Relaxed structures: EuMg2Bi2

Biaxial strain was applied to EuMg2Bi2 in the (0001) plane. Positive strain is tensile. The atoms and the rest of the lattice relaxed, so that the only stress is the imposed one.

EuMg2Bi2 (P-3m1), +0.8% biaxial strain in the (0001) plane, spin-polarized, relaxed in PBEsol (VASP):
{"group": "P-3m1", "cell": {"a": 4.804, "c": 7.598}, "sites": [["Bi", "2d", "1/3", "2/3", 0.7582], ["Eu", "1a", 0, 0, 0], ["Mg", "2d", "1/3", "2/3", 0.3677]]}

EuMg2Bi2 (P-3m1), +1.6% biaxial strain in the (0001) plane, spin-polarized, relaxed in PBEsol (VASP):
{"group": "P-3m1", "cell": {"a": 4.842, "c": 7.547}, "sites": [["Bi", "2d", "1/3", "2/3", 0.7588], ["Eu", "1a", 0, 0, 0], ["Mg", "2d", "1/3", "2/3", 0.3661]]}

EuMg2Bi2 (P-3m1), +2.4% biaxial strain in the (0001) plane, spin-polarized, relaxed in PBEsol (VASP):
{"group": "P-3m1", "cell": {"a": 4.88, "c": 7.5}, "sites": [["Bi", "2d", "1/3", "2/3", 0.7594], ["Eu", "1a", 0, 0, 0], ["Mg", "2d", "1/3", "2/3", 0.3645]]}

EuMg2Bi2 (P-3m1), +2.4% biaxial strain in the (0001) plane, other dimensions held, spin-polarized, relaxed in PBEsol (VASP):
{"group": "P-3m1", "cell": {"a": 4.88, "c": 7.643}, "sites": [["Bi", "2d", "1/3", "2/3", 0.7574], ["Eu", "1a", 0, 0, 0], ["Mg", "2d", "1/3", "2/3", 0.3669]]}
